Relaxed structures: CsIBr2

Films of CsIBr2 with (10-10) faces were cut to different thicknesses. Each has the bulk's composition, and bare surfaces. Indices refer to the conventional cell of the ordered crystal (R-3m). The in-plane lattice was held at the bulk's, and all atoms relaxed.

The (10-10) surface of CsIBr2 (R-3m), 7.4 Å film, relaxed in HSE06:
16
Lattice="6.7036 0 0 0 13.1424 0 0 0 18.5637" pbc="T T F"
Br 3.352 8.078 6.256
I 3.352 10.835 6.381
Br 3.352 0.349 6.554
Cs 3.352 4.261 6.928
Br 0 5.053 7.906
Cs 0 8.879 8.141
I 0 2.236 8.172
Br 0 12.802 8.502
Br 3.352 9.102 10.062
I 3.352 6.525 10.392
Cs 3.352 13.025 10.422
Br 3.352 3.709 10.658
Cs 0 4.501 11.636
Br 0 8.413 12.01
I 0 11.069 12.183
Br 0 0.684 12.308

The (10-10) surface of CsIBr2 (R-3m), 7.4 Å film, relaxed in PBEsol:
16
Lattice="6.4244 0 0 0 12.8938 0 0 0 18.5637" pbc="T T F"
Br 3.212 7.896 6.491
I 3.212 10.642 6.528
Br 3.212 0.423 6.587
Cs 3.212 4.13 6.951
Br 0 5.013 8.03
I 0 2.219 8.204
Cs 0 8.757 8.317
Br 0 12.502 8.417
Br 3.212 8.988 10.146
Cs 3.212 12.733 10.247
I 3.212 6.377 10.359
Br 3.212 3.583 10.534
Cs 0 4.466 11.613
Br 0 8.173 11.976
I 0 10.848 12.036
Br 0 0.7 12.073

The (10-10) surface of CsIBr2 (R-3m), 7.4 Å film, relaxed in r2SCAN:
16
Lattice="6.585 0 0 0 13.0312 0 0 0 18.5637" pbc="T T F"
Br 3.292 7.966 6.426
I 3.292 10.742 6.438
Br 3.292 0.402 6.493
Cs 3.292 4.183 6.889
Br 0 5.05 8.004
I 0 2.224 8.18
Cs 0 8.828 8.301
Br 0 12.631 8.387
Br 3.292 9.088 10.176
Cs 3.292 12.891 10.262
I 3.292 6.464 10.383
Br 3.292 3.637 10.56
Cs 0 4.505 11.674
Br 0 0.721 12.138
Br 0 8.286 12.07
I 0 10.976 12.125

The (10-10) surface of CsIBr2 (R-3m), 11.1 Å film, relaxed in HSE06:
24
Lattice="6.7036 0 0 0 13.1424 0 0 0 22.2728" pbc="T T F"
Br 3.352 0.334 6.245
I 3.352 10.82 6.237
Br 3.352 8.057 6.281
Cs 3.352 4.234 6.621
Br 0 4.975 7.702
I 0 2.206 7.991
Cs 0 8.785 8.115
Br 0 12.732 8.268
Cs 3.352 13.104 10.032
Br 3.352 3.79 10.242
I 3.352 6.514 10.229
Br 3.352 9.187 10.202
Br 0 0.591 12.031
I 0 11.009 12.044
Br 0 8.337 12.071
Cs 0 4.42 12.241
Br 3.352 4.792 14.005
Cs 3.352 8.738 14.158
I 3.352 2.175 14.281
Br 3.352 12.549 14.571
Cs 0 0.146 15.652
Br 0 4.047 16.028
I 0 6.703 16.036
Br 0 9.466 15.992

The (10-10) surface of CsIBr2 (R-3m), 11.1 Å film, relaxed in PBEsol:
24
Lattice="6.4244 0 0 0 12.8938 0 0 0 22.2728" pbc="T T F"
Br 3.212 0.384 6.432
Br 3.212 7.855 6.535
I 3.212 10.608 6.464
Cs 3.212 4.115 6.873
Br 0 4.924 8.135
I 0 2.158 8.193
Cs 0 8.674 8.301
Br 0 12.412 8.284
Cs 3.212 12.799 10.091
Br 3.212 9.057 10.246
I 3.212 6.375 10.314
Br 3.212 3.661 10.378
Br 0 0.637 11.894
Br 0 8.134 12.027
I 0 10.817 11.959
Cs 0 4.392 12.182
Br 3.212 4.78 13.989
Cs 3.212 8.518 13.972
I 3.212 2.14 14.08
Br 3.212 12.267 14.138
Cs 0 0.183 15.399
Br 0 9.337 15.737
Br 0 3.914 15.84
I 0 6.583 15.809

The (10-10) surface of CsIBr2 (R-3m), 11.1 Å film, relaxed in r2SCAN:
24
Lattice="6.585 0 0 0 13.0312 0 0 0 22.2728" pbc="T T F"
Br 3.292 0.381 6.339
I 3.292 10.728 6.342
Br 3.292 7.944 6.399
Cs 3.292 4.176 6.739
Br 0 4.978 8.03
I 0 2.182 8.132
Cs 0 8.761 8.225
Br 0 12.561 8.259
Cs 3.292 12.957 10.11
Br 3.292 9.154 10.215
Br 3.292 3.716 10.32
I 3.292 6.454 10.272
Br 0 0.628 11.953
I 0 10.921 12.001
Br 0 8.221 12.058
Cs 0 4.418 12.163
Br 3.292 4.814 14.014
Cs 3.292 8.614 14.048
I 3.292 2.162 14.141
Br 3.292 12.397 14.243
Cs 0 0.168 15.534
Br 0 3.963 15.934
I 0 6.647 15.931
Br 0 9.43 15.874

The (10-10) surface of CsIBr2 (R-3m), 14.8 Å film, relaxed in HSE06:
32
Lattice="6.7036 0 0 0 13.1424 0 0 0 25.9819" pbc="T T F"
Br 3.352 0.368 6.214
Br 3.352 8.088 6.182
I 3.352 10.858 6.169
Cs 3.352 4.295 6.598
Br 0 5.002 7.732
I 0 2.224 7.986
Cs 0 8.83 8.018
Br 0 12.755 8.247
Cs 3.352 13.105 10.045
I 3.352 6.547 10.144
Br 3.352 9.212 10.074
Br 3.352 3.82 10.206
Br 0 8.287 11.933
Br 0 0.539 12.045
Cs 0 4.385 12.03
I 0 10.988 11.974
Br 3.352 12.604 13.937
I 3.352 2.154 14.008
Br 3.352 4.855 14.049
Cs 3.352 8.757 13.952
I 0 6.595 15.838
Br 0 9.323 15.776
Cs 0 0.037 15.937
Br 0 3.93 15.908
Br 3.352 0.388 17.735
Cs 3.352 4.313 17.964
I 3.352 10.918 17.996
Br 3.352 8.141 18.25
Cs 0 8.847 19.384
I 0 2.285 19.813
Br 0 5.055 19.8
Br 0 12.774 19.768

The (10-10) surface of CsIBr2 (R-3m), 14.8 Å film, relaxed in PBEsol:
32
Lattice="6.4244 0 0 0 12.8938 0 0 0 25.9819" pbc="T T F"
Br 3.212 0.422 6.491
Br 3.212 7.891 6.494
I 3.212 10.646 6.469
Cs 3.212 4.14 6.857
Br 0 4.948 8.131
I 0 2.181 8.242
Cs 0 8.712 8.272
Br 0 12.439 8.381
Br 3.212 9.078 10.201
Cs 3.212 12.829 10.165
I 3.212 6.404 10.278
Br 3.212 3.685 10.354
Br 0 8.083 11.973
I 0 10.784 12
Br 0 0.583 12.056
Cs 0 4.331 12.065
Cs 3.212 8.563 13.917
Br 3.212 12.311 13.926
I 3.212 2.11 13.982
Br 3.212 4.81 14.009
Br 0 9.209 15.628
I 0 6.49 15.704
Cs 0 0.065 15.817
Br 0 3.816 15.781
Br 3.212 0.455 17.6
Cs 3.212 4.182 17.71
I 3.212 10.713 17.74
Br 3.212 7.946 17.851
Cs 0 8.754 19.125
I 0 2.247 19.513
Br 0 5.002 19.488
Br 0 12.472 19.491

The (10-10) surface of CsIBr2 (R-3m), 14.8 Å film, relaxed in r2SCAN:
32
Lattice="6.585 0 0 0 13.0312 0 0 0 25.9819" pbc="T T F"
Br 3.292 0.419 6.32
Br 3.292 7.982 6.328
I 3.292 10.766 6.296
Cs 3.292 4.208 6.69
Br 0 5 7.99
I 0 2.203 8.126
Cs 0 8.794 8.169
Br 0 12.586 8.28
Br 3.292 9.18 10.141
Cs 3.292 12.983 10.105
I 3.292 6.487 10.205
Br 3.292 3.744 10.266
Br 0 0.582 12.037
Cs 0 4.374 12.026
Br 0 8.177 11.968
I 0 10.899 11.989
Br 3.292 12.449 13.945
I 3.292 2.133 13.993
Br 3.292 4.854 14.014
Cs 3.292 8.658 13.956
Br 0 9.287 15.716
Br 0 3.851 15.841
I 0 6.544 15.777
Cs 0 0.048 15.877
Br 3.292 0.445 17.702
Cs 3.292 4.237 17.813
I 3.292 10.828 17.856
Br 3.292 8.031 17.992
Cs 0 8.823 19.292
I 0 2.265 19.686
Br 0 5.049 19.654
Br 0 12.612 19.661
